Relaxed structures: SrCaY4S8

One point defect at a time was put into SrCaY4S8: S vacancy (next to 1 Ca, 1 Sr and 2 Y); Sr-on-Y antisite (6-fold site); O interstitial. The perfect cell has 28 atoms. Its lattice was held, and the atoms relaxed.

SrCaY4S8 (R3m), relaxed in r2SCAN:
{"group": "R3m", "cell": {"a": 8.123, "c": 20.318}, "sites": [["Ca", "3a", 0, 0, 0.3754], ["S", "3a", 0, 0, 0.239], ["S", "3a", 0, 0, 0.7558], ["S", "9b", 0.019, 0.5095, 0.7592], ["S", "9b", 0.1724, 0.3448, 0.5742], ["Sr", "3a", 0, 0, 0], ["Y", "3a", 0, 0, 0.622], ["Y", "9b", 0.1699, 0.3398, 0.8313]]}

SrCaY4S8 (R3m), relaxed in PBEsol:
{"group": "R3m", "cell": {"a": 8.033, "c": 20.136}, "sites": [["Ca", "3a", 0, 0, 0.3749], ["S", "3a", 0, 0, 0.2389], ["S", "3a", 0, 0, 0.756], ["S", "9b", 0.0188, 0.5094, 0.7592], ["S", "9b", 0.1724, 0.3449, 0.5741], ["Sr", "3a", 0, 0, 0], ["Y", "3a", 0, 0, 0.6225], ["Y", "9b", 0.1698, 0.3395, 0.8313]]}

SrCaY4S8 (R3m), relaxed in r2SCAN+rVV10:
{"group": "R3m", "cell": {"a": 8.093, "c": 20.249}, "sites": [["Ca", "3a", 0, 0, 0.3749], ["S", "3a", 0, 0, 0.2391], ["S", "3a", 0, 0, 0.7559], ["S", "9b", 0.0184, 0.5092, 0.759], ["S", "9b", 0.1725, 0.345, 0.5743], ["Sr", "3a", 0, 0, 0], ["Y", "3a", 0, 0, 0.6223], ["Y", "9b", 0.1698, 0.3395, 0.8313]]}

A neutral S vacancy (next to 1 Ca, 1 Sr and 2 Y) in SrCaY4S8 (R3m), 28-atom cell, relaxed in r2SCAN:
27
Lattice="4.0615 7.0347 0 4.0615 -7.0347 0 0 -4.6898 -13.5455" pbc="T T T"
Y 4.047 -7.027 -12.641
S 4.036 -9.453 -11.663
S 1.926 -5.802 -11.712
S 6.143 -5.804 -11.663
S 4.073 -2.352 -11.689
Y 2.071 -3.489 -10.155
Y 4.057 -0.049 -10.155
Y 6.039 -3.487 -10.112
S 2.14 -1.235 -8.666
S 4.041 -4.545 -8.643
S 5.956 -1.227 -8.643
S 4.062 2.345 -8.589
Ca 4.054 -7.03 -7.624
Sr 4.038 -2.332 -6.757
Y 4.062 2.345 -5.871
S 6.023 -3.478 -4.875
S 4.039 -7.022 -4.82
S 2.09 -3.494 -4.832
S 4.071 -0.063 -4.832
Y 4.079 -4.728 -3.324
Y 6.134 -1.169 -3.324
Y 1.971 -1.138 -3.3
S 4.05 -2.338 -1.809
S 1.939 1.13 -1.844
S 4.053 4.791 -1.844
Ca 4.327 2.191 -1.005
Sr 8.054 0.04 -0.031

A neutral S vacancy (next to 1 Ca, 1 Sr and 2 Y) in SrCaY4S8 (R3m), 28-atom cell, relaxed in PBEsol:
27
Lattice="4.0166 6.957 0 4.0166 -6.957 0 0 -4.638 -13.4239" pbc="T T T"
Y 4.003 -6.949 -12.546
S 3.989 -9.348 -11.554
S 1.904 -5.737 -11.611
S 6.074 -5.737 -11.554
S 4.03 -2.327 -11.587
Y 2.048 -3.451 -10.068
Y 4.012 -0.048 -10.068
Y 5.974 -3.449 -10.02
S 3.994 -4.492 -8.56
S 2.112 -1.219 -8.59
S 5.887 -1.213 -8.56
S 4.02 2.317 -8.518
Ca 4.006 -6.951 -7.547
Sr 3.986 -2.301 -6.696
Y 4.019 2.318 -5.831
S 3.988 -6.94 -4.772
S 2.065 -3.458 -4.779
S 5.956 -3.439 -4.824
S 4.027 -0.059 -4.779
Y 4.043 -4.666 -3.299
Y 6.063 -1.169 -3.299
Y 1.946 -1.123 -3.268
S 4 -2.31 -1.805
S 1.921 1.123 -1.825
S 4.005 4.732 -1.825
Ca 4.303 2.154 -0.996
Sr 7.968 0.038 -0.024

A neutral S vacancy (next to 1 Ca, 1 Sr and 2 Y) in SrCaY4S8 (R3m), 28-atom cell, relaxed in r2SCAN+rVV10:
27
Lattice="4.0463 7.0083 0 4.0463 -7.0083 0 0 -4.6722 -13.499" pbc="T T T"
Y 4.034 -7.001 -12.602
S 1.918 -5.78 -11.677
S 4.06 -2.344 -11.659
S 4.021 -9.419 -11.622
S 6.121 -5.781 -11.622
Y 2.064 -3.477 -10.124
Y 6.018 -3.475 -10.077
Y 4.043 -0.049 -10.124
S 4.025 -4.531 -8.609
S 2.127 -1.228 -8.635
S 5.936 -1.22 -8.609
S 4.049 2.335 -8.564
Ca 4.038 -7.004 -7.587
Sr 4.019 -2.321 -6.733
Y 4.044 2.338 -5.859
S 5.997 -3.462 -4.858
S 4.022 -6.995 -4.804
S 2.079 -3.479 -4.815
S 4.053 -0.061 -4.815
Y 4.062 -4.708 -3.31
Y 6.108 -1.164 -3.31
Y 1.962 -1.133 -3.286
S 4.032 -2.328 -1.804
S 1.936 1.131 -1.831
S 4.035 4.766 -1.831
Ca 4.33 2.172 -1.007
Sr 8.022 0.04 -0.031

A neutral Sr-on-Y antisite (6-fold site) in SrCaY4S8 (R3m), 28-atom cell, spin-polarized, relaxed in r2SCAN:
28
Lattice="4.0615 7.0347 0 4.0615 -7.0347 0 0 -4.6898 -13.5455" pbc="T T T"
Y 4.054 -7.03 -12.687
S 4.177 -9.436 -11.765
S 6.199 -5.934 -11.765
S 1.962 -5.823 -11.666
S 3.951 -2.281 -11.685
Y 2.058 -3.486 -10.135
Sr 6.082 -3.512 -10.13
Y 4.048 -0.039 -10.135
S 2.124 -1.226 -8.658
S 3.909 -4.568 -8.547
S 5.911 -1.101 -8.547
S 4.179 2.277 -8.511
Ca 4.062 -7.035 -7.578
Sr 4.025 -2.324 -6.753
Y 4.082 2.333 -5.836
S 2.105 -3.476 -4.863
S 6.021 -3.476 -4.909
S 4.063 -0.085 -4.863
S 4.071 -7.04 -4.837
Y 4.072 -4.738 -3.349
Y 2.001 -1.155 -3.341
Y 6.139 -1.157 -3.349
S 1.927 1.102 -1.895
S 6.217 1.101 -1.882
S 4.07 4.815 -1.895
S 4.07 -2.35 -1.844
Ca 4.059 2.346 -0.865
Sr 0.021 -0.012 -0.014

A neutral Sr-on-Y antisite (6-fold site) in SrCaY4S8 (R3m), 28-atom cell, spin-polarized, relaxed in PBEsol:
28
Lattice="4.0166 6.957 0 4.0166 -6.957 0 0 -4.638 -13.4239" pbc="T T T"
Y 4.008 -6.952 -12.584
S 4.137 -9.335 -11.661
S 6.136 -5.872 -11.661
S 1.941 -5.758 -11.558
S 3.908 -2.256 -11.575
Y 2.036 -3.45 -10.039
Sr 6.018 -3.474 -10.037
Y 4.006 -0.038 -10.039
S 2.097 -1.211 -8.583
S 3.869 -4.514 -8.469
S 5.844 -1.094 -8.469
S 4.137 2.25 -8.441
Ca 4.015 -6.956 -7.505
Sr 3.975 -2.295 -6.694
Y 4.033 2.31 -5.795
S 5.949 -3.435 -4.865
S 4.026 -6.962 -4.791
S 2.079 -3.438 -4.815
S 4.017 -0.081 -4.815
Y 4.026 -4.684 -3.321
Y 1.98 -1.143 -3.312
Y 6.069 -1.145 -3.321
S 1.906 1.092 -1.879
S 6.148 1.088 -1.864
S 4.024 4.76 -1.879
S 4.026 -2.324 -1.833
Ca 4.015 2.32 -0.846
Sr 0.024 -0.014 -0.015

A neutral Sr-on-Y antisite (6-fold site) in SrCaY4S8 (R3m), 28-atom cell, spin-polarized, relaxed in r2SCAN+rVV10:
28
Lattice="4.0463 7.0083 0 4.0463 -7.0083 0 0 -4.6722 -13.499" pbc="T T T"
Y 4.036 -7.002 -12.648
S 4.159 -9.401 -11.726
S 6.175 -5.909 -11.726
S 1.952 -5.799 -11.628
S 3.939 -2.274 -11.645
Y 2.048 -3.473 -10.101
Sr 6.06 -3.499 -10.094
Y 4.032 -0.037 -10.101
S 2.115 -1.221 -8.626
S 3.895 -4.556 -8.515
S 5.893 -1.096 -8.515
S 4.163 2.269 -8.486
Ca 4.051 -7.011 -7.544
Sr 4.01 -2.315 -6.731
Y 4.065 2.325 -5.822
S 5.996 -3.462 -4.895
S 4.057 -7.014 -4.822
S 2.097 -3.463 -4.848
S 4.048 -0.085 -4.848
Y 4.057 -4.719 -3.338
Y 1.995 -1.152 -3.329
Y 6.115 -1.154 -3.338
S 1.923 1.1 -1.885
S 6.19 1.098 -1.873
S 4.055 4.792 -1.885
S 4.056 -2.342 -1.84
Ca 4.046 2.336 -0.854
Sr 0.02 -0.011 -0.015

A neutral O interstitial in SrCaY4S8 (R3m), 28-atom cell, relaxed in r2SCAN:
29
Lattice="4.0615 7.0347 0 4.0615 -7.0347 0 0 -4.6898 -13.5455" pbc="T T T"
Y 4.293 -6.74 -12.637
O 5.689 -5.175 -12.229
S 1.944 -5.696 -11.871
S 3.92 -9.392 -11.787
S 4.031 -2.233 -11.703
S 5.93 -6.73 -10.408
Y 5.92 -3.835 -10.448
Y 1.938 -3.385 -10.363
Y 4.551 -0.076 -10.131
S 3.843 -4.421 -8.762
S 2.143 -1.069 -8.773
S 6.164 -1.466 -8.677
S 4.125 2.339 -8.706
Ca 3.982 -6.87 -7.681
Sr 4.107 -2.309 -6.841
Y 4.064 2.412 -5.984
S 6.005 -3.455 -4.981
S 2.085 -3.383 -4.998
S 3.999 -0.019 -5.01
S 4.05 -6.969 -4.934
Y 6.084 -1.095 -3.466
Y 4.035 -4.665 -3.393
Y 1.953 -1.091 -3.361
S 6.104 1.186 -2.065
S 4.062 -2.261 -1.88
S 1.785 1.125 -1.861
S 3.97 4.865 -1.944
Ca 3.99 2.364 -0.931
Sr 7.799 0.025 -0.042

A neutral O interstitial in SrCaY4S8 (R3m), 28-atom cell, relaxed in PBEsol:
29
Lattice="4.0166 6.957 0 4.0166 -6.957 0 0 -4.638 -13.4239" pbc="T T T"
Y 4.223 -6.676 -12.54
O 5.63 -5.129 -12.113
S 1.922 -5.609 -11.774
S 3.864 -9.27 -11.67
S 4.005 -2.207 -11.59
S 5.892 -6.609 -10.387
Y 5.864 -3.793 -10.323
Y 1.921 -3.322 -10.266
Y 4.53 -0.075 -10.032
S 3.79 -4.39 -8.682
S 2.165 -1.028 -8.714
S 6.113 -1.485 -8.581
S 4.081 2.319 -8.634
Ca 3.963 -6.815 -7.608
Sr 4.044 -2.288 -6.781
Y 4.012 2.382 -5.941
S 3.942 -0.024 -4.961
S 4.002 -6.897 -4.886
S 2.052 -3.35 -4.944
S 5.927 -3.423 -4.936
Y 3.981 -4.617 -3.364
Y 6.01 -1.089 -3.439
Y 1.926 -1.083 -3.327
S 6.023 1.167 -2.045
S 4.011 -2.243 -1.867
S 3.919 4.811 -1.922
S 1.753 1.111 -1.836
Ca 3.936 2.337 -0.91
Sr 7.707 0.028 -0.036

A neutral O interstitial in SrCaY4S8 (R3m), 28-atom cell, relaxed in r2SCAN+rVV10:
29
Lattice="4.0463 7.0083 0 4.0463 -7.0083 0 0 -4.6722 -13.499" pbc="T T T"
Y 4.274 -6.718 -12.602
O 5.667 -5.152 -12.191
S 3.893 -9.351 -11.754
S 1.937 -5.665 -11.839
S 4.017 -2.215 -11.663
S 5.907 -6.701 -10.374
Y 5.897 -3.82 -10.407
Y 1.926 -3.357 -10.332
Y 4.544 -0.069 -10.093
S 3.817 -4.405 -8.732
S 2.146 -1.059 -8.734
S 4.104 2.338 -8.682
S 6.154 -1.467 -8.644
Ca 3.976 -6.842 -7.65
Sr 4.093 -2.3 -6.818
Y 4.051 2.404 -5.971
S 2.08 -3.371 -4.982
S 5.981 -3.448 -4.965
S 3.982 -0.02 -4.994
S 4.037 -6.948 -4.92
Y 6.061 -1.096 -3.457
Y 4.02 -4.651 -3.38
Y 1.947 -1.091 -3.347
S 6.076 1.179 -2.058
S 4.046 -2.257 -1.873
S 3.954 4.837 -1.934
S 1.777 1.117 -1.844
Ca 3.976 2.348 -0.917
Sr 7.763 0.017 -0.039
